Relaxed structures: RbNb2O5

Biaxial strain was applied to RbNb2O5 in the (001) plane. Positive strain is tensile. The atoms and the rest of the lattice relaxed, so that the only stress is the imposed one.

RbNb2O5 (Cmmm), unstable to distortion according to a learned potential, relaxed in rev-vdW-DF2 (CP2K):
{"group": "Cmmm", "cell": {"a": 4.159, "b": 12.539, "c": 3.949}, "sites": [["Nb", "4i", 0, 0.3401, 0], ["O", "2b", 0, 0.5, 0], ["O", "4i", 0, 0.1689, 0], ["O", "4j", 0, 0.3396, 0.5], ["Rb", "2d", 0, 0, 0.5]]}

RbNb2O5 (Cmmm), -0.75% biaxial strain in the (001) plane, relaxed in r2SCAN (VASP):
{"group": "Cmmm", "cell": {"a": 4.115, "b": 12.427, "c": 3.939}, "sites": [["Nb", "4i", 0, 0.3405, 0], ["O", "2b", 0, 0.5, 0], ["O", "4i", 0, 0.1685, 0], ["O", "4j", 0, 0.3399, 0.5], ["Rb", "2d", 0, 0, 0.5]]}

RbNb2O5 (Cmmm), -0.75% biaxial strain in the (001) plane, relaxed in PBEsol (VASP):
{"group": "Cmmm", "cell": {"a": 4.092, "b": 12.348, "c": 3.93}, "sites": [["Nb", "4i", 0, 0.3401, 0], ["O", "2b", 0, 0.5, 0], ["O", "4i", 0, 0.1677, 0], ["O", "4j", 0, 0.3395, 0.5], ["Rb", "2d", 0, 0, 0.5]]}

RbNb2O5 (Cmmm), -0.75% biaxial strain in the (001) plane, relaxed in rev-vdW-DF2 (CP2K):
{"group": "Cmmm", "cell": {"a": 4.127, "b": 12.447, "c": 3.955}, "sites": [["Nb", "4i", 0, 0.34, 0], ["O", "2b", 0, 0.5, 0], ["O", "4i", 0, 0.1677, 0], ["O", "4j", 0, 0.339, 0.5], ["Rb", "2d", 0, 0, 0.5]]}

RbNb2O5 (Cmmm), -1.5% biaxial strain in the (001) plane, relaxed in r2SCAN (VASP):
{"group": "Cmmm", "cell": {"a": 4.084, "b": 12.333, "c": 3.945}, "sites": [["Nb", "4i", 0, 0.3403, 0], ["O", "2b", 0, 0.5, 0], ["O", "4i", 0, 0.1675, 0], ["O", "4j", 0, 0.3394, 0.5], ["Rb", "2d", 0, 0, 0.5]]}

RbNb2O5 (Cmmm), -1.5% biaxial strain in the (001) plane, relaxed in PBEsol (VASP):
{"group": "Cmmm", "cell": {"a": 4.061, "b": 12.255, "c": 3.936}, "sites": [["Nb", "4i", 0, 0.34, 0], ["O", "2b", 0, 0.5, 0], ["O", "4i", 0, 0.1667, 0], ["O", "4j", 0, 0.339, 0.5], ["Rb", "2d", 0, 0, 0.5]]}

RbNb2O5 (Cmmm), -1.5% biaxial strain in the (001) plane, relaxed in rev-vdW-DF2 (CP2K):
{"group": "Cmmm", "cell": {"a": 4.096, "b": 12.353, "c": 3.961}, "sites": [["Nb", "4i", 0, 0.3399, 0], ["O", "2b", 0, 0.5, 0], ["O", "4i", 0, 0.1668, 0], ["O", "4j", 0, 0.3386, 0.5], ["Rb", "2d", 0, 0, 0.5]]}

RbNb2O5 (Cmmm), -2.25% biaxial strain in the (001) plane, relaxed in r2SCAN (VASP):
{"group": "Cmmm", "cell": {"a": 4.053, "b": 12.239, "c": 3.951}, "sites": [["Nb", "4i", 0, 0.3402, 0], ["O", "2b", 0, 0.5, 0], ["O", "4i", 0, 0.1664, 0], ["O", "4j", 0, 0.3389, 0.5], ["Rb", "2d", 0, 0, 0.5]]}

RbNb2O5 (Cmmm), -2.25% biaxial strain in the (001) plane, relaxed in PBEsol (VASP):
{"group": "Cmmm", "cell": {"a": 4.03, "b": 12.161, "c": 3.942}, "sites": [["Nb", "4i", 0, 0.3398, 0], ["O", "2b", 0, 0.5, 0], ["O", "4i", 0, 0.1657, 0], ["O", "4j", 0, 0.3385, 0.5], ["Rb", "2d", 0, 0, 0.5]]}

RbNb2O5 (Cmmm), -2.25% biaxial strain in the (001) plane, relaxed in rev-vdW-DF2 (CP2K):
{"group": "Cmmm", "cell": {"a": 4.065, "b": 12.259, "c": 3.967}, "sites": [["Nb", "4i", 0, 0.3397, 0], ["O", "2b", 0, 0.5, 0], ["O", "4i", 0, 0.1659, 0], ["O", "4j", 0, 0.3382, 0.5], ["Rb", "2d", 0, 0, 0.5]]}

RbNb2O5 (Cmmm), -2.25% biaxial strain in the (001) plane, other dimensions held, relaxed in r2SCAN (VASP):
{"group": "Cmmm", "cell": {"a": 4.053, "b": 12.239, "c": 3.932}, "sites": [["Nb", "4i", 0, 0.3401, 0], ["O", "2b", 0, 0.5, 0], ["O", "4i", 0, 0.1663, 0], ["O", "4j", 0, 0.3387, 0.5], ["Rb", "2d", 0, 0, 0.5]]}

RbNb2O5 (Cmmm), -2.25% biaxial strain in the (001) plane, other dimensions held, relaxed in PBEsol (VASP):
{"group": "Cmmm", "cell": {"a": 4.03, "b": 12.161, "c": 3.923}, "sites": [["Nb", "4i", 0, 0.3398, 0], ["O", "2b", 0, 0.5, 0], ["O", "4i", 0, 0.1656, 0], ["O", "4j", 0, 0.3383, 0.5], ["Rb", "2d", 0, 0, 0.5]]}

RbNb2O5 (Cmmm), -2.25% biaxial strain in the (001) plane, other dimensions held, relaxed in rev-vdW-DF2 (CP2K):
{"group": "Cmmm", "cell": {"a": 4.065, "b": 12.259, "c": 3.947}, "sites": [["Nb", "4i", 0, 0.3397, 0], ["O", "2b", 0, 0.5, 0], ["O", "4i", 0, 0.1658, 0], ["O", "4j", 0, 0.338, 0.5], ["Rb", "2d", 0, 0, 0.5]]}
